Computed properties of In5AlN4P2 (Cm)

The starting structure is that of InN (P6_3mc), with 1/6 of the In replaced by Al and 1/3 of the N replaced by P in one ordered arrangement.

Method
The geometry is from PBE (VASP, 520 eV cutoff) under symmetry constraints. Values from the machine-learned potential MACE-MPA-0+D3(BJ) follow a separate relaxation.

Computing times, on virtual CPUs of a shared server
Method | k-points | One run
PBE (VASP) | 7×7×3 | not given
r2SCAN+D3(BJ) (GPAW) | 7×7×3 | 43 min on 8 CPUs
HSEsol (VASP) | 4×4×2 | not given
MACE-MPA-0+D3(BJ) | n/a | under 1 s on 1 CPU
One run is the wall time to compute the 12-atom cell from scratch, at fixed geometry with those k-points, plus any analysis of its bands, orbitals and charges, which differs between methods.

The formation energy's elemental references include orthorhombic P.

Structure
The crystal is monoclinic (Cm). Its primitive cell in extended XYZ format, in Å:
12
Lattice="0 -3.6657 0 6.8976 1.8328 -0.0013 -2.4845 0 8.512" pbc="T T T"
N -0.052 -1.833 1.578
N 4.541 -1.833 3.639
N 1.139 0 3.939
N -0.861 -1.833 6.397
Al 0.67 0 2.105
P 2.943 -1.833 6.836
P 2.747 0 0.963
In 0.719 -1.833 7.873
In 4.792 0 2.443
In 2.395 -1.833 4.326
In -0.781 0 5.189
In 4.319 0 7.819

Al has 3 N at 1.89 to 2.04 and 1 P at 2.37 Å.

Properties
Formation energy (eV/atom): PBE gives −0.062, MACE-MPA-0+D3(BJ) gives −0.172
Volume per atom (Å³): PBE gives 17.93, MACE-MPA-0+D3(BJ) gives 17.21
Bulk modulus (GPa): MACE-MPA-0+D3(BJ) gives 102
Highest TO phonon at Γ (cm⁻¹): MACE-MPA-0+D3(BJ) gives 607

It has no band gap in PBE.

Stability
At 0 K, local-orbital PBE in the program CP2K finds no imaginary vibration at the zone centre.